Computed properties of K3TlBr4 (Pm-3m)

K3TlBr4 was modelled from KBr (Fm-3m) by replacing 25% of the K by Tl in an ordered pattern.

r2SCAN: meta-GGA DFT (VASP), gave the structure
HSE06: hybrid DFT (VASP), at the r2SCAN geometry
PBEsol: plane-wave DFT (VASP), relaxed for itself

Computing times, on virtual CPUs of a shared Intel Xeon server
Method | k-points | One run
r2SCAN (VASP) | 4×4×4 | 2.5 min on 1 CPU
PBEsol (VASP) | 4×4×4 | 54 s on 1 CPU
SCAN (VASP) | 4×4×4 | 3.8 min on 1 CPU
TASK (VASP) | 4×4×4 | 4 min on 1 CPU
HSE06 (VASP) | 3×3×3 | 1.7 min on 8 CPUs
One run is the wall time to compute the 8-atom cell from scratch, at fixed geometry with those k-points, plus any analysis of its bands, orbitals and charges, which differs between methods.

Spin-orbit coupling is left out of the properties listed below, though the crystal holds Tl. The formation energy's elemental references include the Br2 molecule. The thermal expansion is from quasi-harmonic theory to first order, for the perfect crystal. Against 74 measured crystals, r2SCAN's mean coefficient was typically 10% off, and one time in ten 30% or more. PBEsol's was no worse, at 9% and 21%. The phonons were computed in supercells, with k-meshes of their own. The learned potential's expansion is only a rough guide: typically 10% off PBEsol's, and at times a third or more.

The crystal is cubic (Pm-3m). Its primitive cell in extended XYZ format, in Å:
8
Lattice="0 0 -6.629 0 -6.629 0 -6.629 0 0" pbc="T T T"
Tl 0 0 0
K -3.314 -3.314 0
K -3.314 0 -3.314
K 0 -3.314 -3.314
Br -3.314 -3.314 -3.314
Br 0 0 -3.314
Br 0 -3.314 0
Br -3.314 0 0

Method | Band gap (eV) | Formation energy (eV/atom) | Volume per atom (Å³) | Mean linear thermal expansion coefficient at 300 K (10⁻⁶/K)
r2SCAN | 3.40 | −1.828 | 36.41 | 34.7
HSE06 | 3.74 | n/a | n/a | n/a
PBEsol | 2.78 | −1.615 | 35.19 | 38.3

In r2SCAN the gap is direct in this ordered cell; the valence edge is mainly Br p and Tl s; the conduction edge is mainly Tl p. TASK in the program VASP disagrees on the band gap, giving 4.88 eV. LDA in the program ABINIT disagrees on the volume per atom, giving 32.51 Å³.

At 0 K, r2SCAN finds no imaginary vibration at the zone centre.